Relaxed structures: Pd2Cu3

In Pd2Cu3, every Pd atom was replaced by Ni, Ag or Pt. Each began in the structure of Pd2Cu3, and the atoms and the lattice relaxed within its symmetry.

Pd2Cu3 (C2/m), relaxed in LDA (VASP):
{"group": "C2/m", "cell": {"a": 8.101, "b": 3.7, "c": 5.735, "beta": 133.96}, "sites": [["Cu", "2a", 0, 0, 0], ["Cu", "4i", 0.1978, 0, 0.5947], ["Pd", "4i", 0.0928, 0.5, 0.7997]]}

Pd2Cu3 (C2/m), relaxed in SG4 (VASP):
{"group": "C2/m", "cell": {"a": 8.189, "b": 3.735, "c": 5.798, "beta": 134.01}, "sites": [["Cu", "2a", 0, 0, 0], ["Cu", "4i", 0.198, 0, 0.5954], ["Pd", "4i", 0.0933, 0.5, 0.7996]]}

Pd2Cu3 (C2/m), relaxed in r2SCAN+rVV10 (our DFT code):
{"group": "C2/m", "cell": {"a": 8.184, "b": 3.738, "c": 5.794, "beta": 133.88}, "sites": [["Cu", "2a", 0, 0, 0], ["Cu", "4i", 0.1976, 0, 0.5945], ["Pd", "4i", 0.0924, 0.5, 0.7997]]}

Pd2Cu3 (C2/m), relaxed in AM05 (SIESTA):
{"group": "C2/m", "cell": {"a": 8.141, "b": 3.726, "c": 5.761, "beta": 133.84}, "sites": [["Cu", "2a", 0, 0, 0], ["Cu", "4i", 0.1976, 0, 0.5951], ["Pd", "4i", 0.0929, 0.5, 0.7999]]}

Ni2Cu3 (C2/m), relaxed in SG4 (VASP):
{"group": "C2/m", "cell": {"a": 7.834, "b": 3.534, "c": 5.547, "beta": 134.65}, "sites": [["Cu", "2a", 0, 0, 0], ["Cu", "4i", 0.0984, 0.5, 0.7985], ["Ni", "4i", 0.1983, 0, 0.5965]]}

Ni2Cu3 (C2/m), relaxed in r2SCAN+rVV10 (our DFT code):
{"group": "C2/m", "cell": {"a": 7.808, "b": 3.525, "c": 5.528, "beta": 134.59}, "sites": [["Cu", "2a", 0, 0, 0], ["Cu", "4i", 0.0985, 0.5, 0.7986], ["Ni", "4i", 0.1982, 0, 0.5963]]}

Ni2Cu3 (C2/m), relaxed in HSE06 (our DFT code):
{"group": "C2/m", "cell": {"a": 7.879, "b": 3.575, "c": 5.578, "beta": 134.2}, "sites": [["Cu", "2a", 0, 0, 0], ["Cu", "4i", 0.0977, 0.5, 0.7976], ["Ni", "4i", 0.1984, 0, 0.5965]]}

Ag2Cu3 (C2/m), relaxed in PBEsol (our DFT code):
{"group": "C2/m", "cell": {"a": 8.457, "b": 3.775, "c": 5.946, "beta": 134.47}, "sites": [["Ag", "4i", 0.094, 0.5, 0.7997], ["Cu", "2a", 0, 0, 0], ["Cu", "4i", 0.2006, 0, 0.5915]]}

Ag2Cu3 (C2/m), relaxed in SG4 (VASP):
{"group": "C2/m", "cell": {"a": 8.459, "b": 3.779, "c": 5.953, "beta": 134.48}, "sites": [["Ag", "4i", 0.0942, 0.5, 0.7997], ["Cu", "2a", 0, 0, 0], ["Cu", "4i", 0.2004, 0, 0.5919]]}

Ag2Cu3 (C2/m), relaxed in r2SCAN+rVV10 (our DFT code):
{"group": "C2/m", "cell": {"a": 8.49, "b": 3.778, "c": 5.96, "beta": 134.52}, "sites": [["Ag", "4i", 0.0938, 0.5, 0.7997], ["Cu", "2a", 0, 0, 0], ["Cu", "4i", 0.2011, 0, 0.5911]]}

Ag2Cu3 (C2/m), relaxed in HSE06 (our DFT code):
{"group": "C2/m", "cell": {"a": 8.636, "b": 3.798, "c": 6.06, "beta": 133.68}, "sites": [["Ag", "4i", 0.0943, 0.5, 0.7988], ["Cu", "2a", 0, 0, 0], ["Cu", "4i", 0.202, 0, 0.593]]}

Pt2Cu3 (C2/m), relaxed in LDA (VASP):
{"group": "C2/m", "cell": {"a": 8.156, "b": 3.747, "c": 5.774, "beta": 133.99}, "sites": [["Cu", "2a", 0, 0, 0], ["Cu", "4i", 0.1978, 0, 0.5956], ["Pt", "4i", 0.0928, 0.5, 0.7988]]}

Pt2Cu3 (C2/m), relaxed in SG4 (VASP):
{"group": "C2/m", "cell": {"a": 8.232, "b": 3.769, "c": 5.827, "beta": 134.15}, "sites": [["Cu", "2a", 0, 0, 0], ["Cu", "4i", 0.1985, 0, 0.5967], ["Pt", "4i", 0.0937, 0.5, 0.7986]]}

Pt2Cu3 (C2/m), relaxed in r2SCAN+rVV10 (our DFT code):
{"group": "C2/m", "cell": {"a": 8.227, "b": 3.775, "c": 5.83, "beta": 134.06}, "sites": [["Cu", "2a", 0, 0, 0], ["Cu", "4i", 0.1979, 0, 0.5964], ["Pt", "4i", 0.0923, 0.5, 0.7984]]}

Pt2Cu3 (C2/m), relaxed in HSE06 (our DFT code):
{"group": "C2/m", "cell": {"a": 8.35, "b": 3.815, "c": 5.917, "beta": 134.73}, "sites": [["Cu", "2a", 0, 0, 0], ["Cu", "4i", 0.1988, 0, 0.5983], ["Pt", "4i", 0.0936, 0.5, 0.7981]]}

Pt2Cu3 (C2/m), relaxed in AM05 (SIESTA):
{"group": "C2/m", "cell": {"a": 8.211, "b": 3.759, "c": 5.81, "beta": 134.16}, "sites": [["Cu", "2a", 0, 0, 0], ["Cu", "4i", 0.1982, 0, 0.5959], ["Pt", "4i", 0.0936, 0.5, 0.7988]]}

Ag2Cu3 (C2/m), held on the lattice of Pd2Cu3, relaxed in r2SCAN (our DFT code):
{"group": "C2/m", "cell": {"a": 8.223, "b": 3.754, "c": 5.824, "beta": 133.91}, "sites": [["Ag", "4i", 0.0945, 0.5, 0.8006], ["Cu", "2a", 0, 0, 0], ["Cu", "4i", 0.1982, 0, 0.5887]]}

Ag2Cu3 (C2/m), held on the lattice of Pd2Cu3, relaxed in PBEsol (our DFT code):
{"group": "C2/m", "cell": {"a": 8.181, "b": 3.733, "c": 5.793, "beta": 133.99}, "sites": [["Ag", "4i", 0.0946, 0.5, 0.8006], ["Cu", "2a", 0, 0, 0], ["Cu", "4i", 0.1982, 0, 0.5896]]}

Ag2Cu3 (C2/m), held on the lattice of Pd2Cu3, relaxed in SG4 (VASP):
{"group": "C2/m", "cell": {"a": 8.19, "b": 3.735, "c": 5.798, "beta": 134.02}, "sites": [["Ag", "4i", 0.0947, 0.5, 0.8005], ["Cu", "2a", 0, 0, 0], ["Cu", "4i", 0.1983, 0, 0.5902]]}

Ag2Cu3 (C2/m), held on the lattice of Pd2Cu3, relaxed in r2SCAN+rVV10 (our DFT code):
{"group": "C2/m", "cell": {"a": 8.184, "b": 3.738, "c": 5.794, "beta": 133.88}, "sites": [["Ag", "4i", 0.0945, 0.5, 0.8007], ["Cu", "2a", 0, 0, 0], ["Cu", "4i", 0.1981, 0, 0.5889]]}

Ag2Cu3 (C2/m), held on the lattice of Pd2Cu3, relaxed in HSE06 (our DFT code):
{"group": "C2/m", "cell": {"a": 8.28, "b": 3.779, "c": 5.875, "beta": 133.75}, "sites": [["Ag", "4i", 0.0947, 0.5, 0.8004], ["Cu", "2a", 0, 0, 0], ["Cu", "4i", 0.1981, 0, 0.5901]]}
